Crystal record: Eu2GeS4 (P21)

The starting structure is Materials Project mp-1103850.

VASP relaxed the atoms and the lattice in PBE+U, with PBE PAW potentials (S, Ge_d, Eu), a 520 eV cutoff, Gaussian smearing of 0.05 eV, U = 6 eV on Eu f and 4×3×3 k-points along the computed cell's own vectors. The spins are collinear and spin–orbit coupling is left out, so no moment has an orbital part. An atom's moment is the part within a sphere round it, so the atoms' moments needn't add up to the cell's. In a test, a search of spin orders like the one below ended with antiparallel spins for three in four known antiferromagnets, and with parallel ones for seven in eight ferromagnets.

Computing times, on virtual CPUs of a shared server
Method | k-points | Work | Runs | Total CPU time
PBE+U (VASP) | 4×3×3 | 1 cell of 14 atoms, relaxed | 6 | 15 h
A total includes any relaxation, mostly from another method's geometry, and further runs for band edges, spin states, other properties or references, whose cells and meshes can differ.

The PBE+U formation energy is against the pure elements, each relaxed by the same method. It includes the fitted corrections of Wang et al. (2021) that the Materials Project uses: −0.503 eV for each S. In a test on known compounds, such values lay typically 0.05 eV per atom from measured enthalpies, and over 0.18 in one case of ten. It doesn't show whether the crystal is stable against other compounds.

The crystal is monoclinic (P21). Its 14-atom cell in extended XYZ format, in Å:
14
Lattice="6.7356 0 -0.0008 0 6.8876 0 -2.5097 0 7.7581" pbc="T T T"
S 1.637 5.616 7.141
S 2.589 2.172 0.616
S 2.904 5.529 2.882
S 1.322 2.085 4.875
S 5.876 3.464 1.947
S -1.65 0.02 5.81
S 4.82 3.445 5.704
S -0.594 0.001 2.053
Ge 4.66 5.291 1.523
Ge -0.434 1.847 6.234
Eu 1.329 5.075 0.396
Eu 2.897 1.631 7.362
Eu 0.327 4.989 4.384
Eu 3.898 1.546 3.373

Spin moments in μB, in the same order of atoms:
PBE+U: −0.02 −0.02 −0.02 −0.02 −0.03 −0.03 −0.03 −0.03 0.00 0.00 6.73 6.73 6.74 6.74

Property | Method and value
Net spin moment of the 14-atom cell | PBE+U gives 28.00 μB
Formation energy | PBE+U gives −1.669 eV/atom
Volume | PBE+U gives 25.71 Å³ per atom

In PBE+U the state given has parallel spins, and a gap at the computed k-points. Its spins started with sizes of 7 μB on Eu. The crystal was first relaxed from a start with parallel spins, and two other patterns of signs were then tried at that geometry. The first state is the one given. The nearest other had antiparallel spins that cancel, and lay within 1 meV per atom of Eu of it, above or below. So small a difference leaves the true order open. The relaxation kept the symmetry of the atoms and their starting spins. Any distortions of under 0.02 Å were then averaged out.